Relaxed structures: RhGaO4

Films of RhGaO4 were cut with (100) or (110) faces. Each has the bulk's composition, and bare surfaces. Indices refer to the conventional cell of the ordered crystal (I41md). On the tetragonal axes of the simpler crystal in which Ga and Rh aren't told apart, (100) is of the type {110} and (110) is of the type {100}. The in-plane lattice was held at the bulk's, and all atoms relaxed.

RhGaO4 (I41md), relaxed in PBEsol:
{"group": "I4_1md", "cell": {"a": 6.33, "c": 6.082}, "sites": [["Ga", "4a", 0, 0, 0.7495], ["O", "8b", 0, 0.1956, 0.9942], ["O", "8b", 0, 0.1962, 0.4885], ["Rh", "4a", 0, 0, 0.2373]]}

The (100) surface of RhGaO4 (I41md), 9.5 Å film, relaxed in r2SCAN:
36
Lattice="6.3398 0 0 0 6.0741 0 0 0 21.8144" pbc="T T F"
O 0 1.458 6.445
O 0 4.671 6.509
O 1.956 3.095 7.52
O 4.384 3.095 7.52
Ga 0 3.061 7.62
O 1.961 0.043 7.655
O 4.379 0.043 7.655
Rh 0 0.073 7.65
Rh 3.17 1.596 7.824
Ga 3.17 4.564 7.82
O 0 1.599 8.928
O 0 4.635 8.995
O 3.17 1.572 9.667
O 3.17 4.573 9.664
O 1.256 0.071 10.907
O 5.084 0.071 10.907
Ga 0 1.543 10.907
O 1.241 3.102 10.907
Rh 3.17 3.1 10.907
O 5.098 3.102 10.907
Rh 0 4.644 10.907
Ga 3.17 6.023 10.907
O 3.17 1.572 12.147
O 3.17 4.573 12.15
O 0 4.635 12.82
O 0 1.599 12.886
Rh 3.17 1.596 13.99
Ga 3.17 4.564 13.994
O 1.961 0.043 14.16
O 4.379 0.043 14.16
Rh 0 0.073 14.164
Ga 0 3.061 14.195
O 1.956 3.095 14.295
O 4.384 3.095 14.295
O 0 4.671 15.305
O 0 1.458 15.369

The (100) surface of RhGaO4 (I41md), 9.5 Å film, relaxed in PBEsol:
36
Lattice="6.3301 0 0 0 6.0821 0 0 0 21.8144" pbc="T T F"
O 0 1.454 6.452
O 0 4.68 6.52
O 1.96 3.084 7.507
O 4.37 3.084 7.507
Ga 0 3.064 7.622
Rh 0 0.075 7.66
O 1.959 0.054 7.658
O 4.371 0.054 7.658
Rh 3.165 1.597 7.832
Ga 3.165 4.57 7.811
O 0 1.598 8.93
O 0 4.652 8.997
O 3.165 1.585 9.676
O 3.165 4.568 9.663
O 1.251 0.065 10.907
O 5.079 0.065 10.907
Ga 0 1.547 10.907
O 1.237 3.116 10.907
Rh 3.165 3.105 10.907
O 5.093 3.116 10.907
Rh 0 4.651 10.907
Ga 3.165 6.027 10.907
O 3.165 1.585 12.139
O 3.165 4.568 12.151
O 0 4.652 12.818
O 0 1.598 12.884
Rh 3.165 1.597 13.983
Ga 3.165 4.57 14.003
Rh 0 0.075 14.155
O 1.959 0.054 14.157
O 4.371 0.054 14.157
Ga 0 3.064 14.192
O 1.96 3.084 14.308
O 4.37 3.084 14.308
O 0 4.68 15.294
O 0 1.454 15.362

The (110) surface of RhGaO4 (I41md), 11.2 Å film, relaxed in r2SCAN:
30
Lattice="5.4148 -0.0071 0 -2.0013 5.0314 0 0 0 23.7088" pbc="T T F"
O 2.292 2.096 6.403
O -1.449 4.846 6.386
Ga 2.657 3.74 7.332
Rh 0.934 1.305 7.456
O 0.901 3.159 8.078
O 4.651 0.572 8.207
O 3.691 3.058 8.737
O 1.965 0.585 8.778
Rh 3.599 1.317 9.596
Ga -0.137 3.731 9.646
O -0.21 2.01 10.44
O 1.473 4.557 10.455
O 2.481 2.051 11
O -1.231 4.542 10.997
Ga 0.844 1.242 11.854
Rh 2.591 3.813 11.854
O 4.676 0.528 12.712
O 0.993 3.062 12.708
O 1.946 0.545 13.269
O 3.694 3.048 13.254
Ga 3.52 1.247 14.063
Rh -0.101 3.831 14.113
O -0.18 2.042 14.931
O 1.483 4.557 14.972
O -1.181 4.535 15.502
O 2.605 2.002 15.631
Rh 0.869 1.349 16.253
Ga 2.498 3.848 16.377
O 5.039 0.439 17.323
O 1.104 2.902 17.306

The (110) surface of RhGaO4 (I41md), 11.2 Å film, relaxed in PBEsol:
30
Lattice="5.4114 0 0 -1.9934 5.0308 0 0 0 23.7088" pbc="T T F"
O 2.262 2.084 6.395
O -1.434 4.834 6.4
Ga 2.659 3.735 7.318
Rh 0.926 1.304 7.468
O 0.907 3.159 8.083
O 4.657 0.588 8.215
O 3.689 3.056 8.739
O 1.976 0.597 8.789
Rh 3.596 1.327 9.598
Ga -0.126 3.734 9.646
O -0.218 2.01 10.443
O 1.481 4.575 10.465
O 2.483 2.07 11.001
O -1.229 4.546 10.995
Ga 0.85 1.251 11.854
Rh 2.599 3.825 11.854
O 4.68 0.532 12.714
O 1.009 3.071 12.708
O 3.708 3.062 13.244
O 1.949 0.538 13.266
Ga 3.518 1.258 14.063
Rh -0.091 3.832 14.111
O -0.173 2.057 14.92
O 1.482 4.555 14.97
O -1.168 4.546 15.494
O 2.602 2.007 15.625
Rh 0.871 1.341 16.241
Ga 2.493 3.848 16.391
O 5.023 0.448 17.308
O 1.104 2.871 17.314
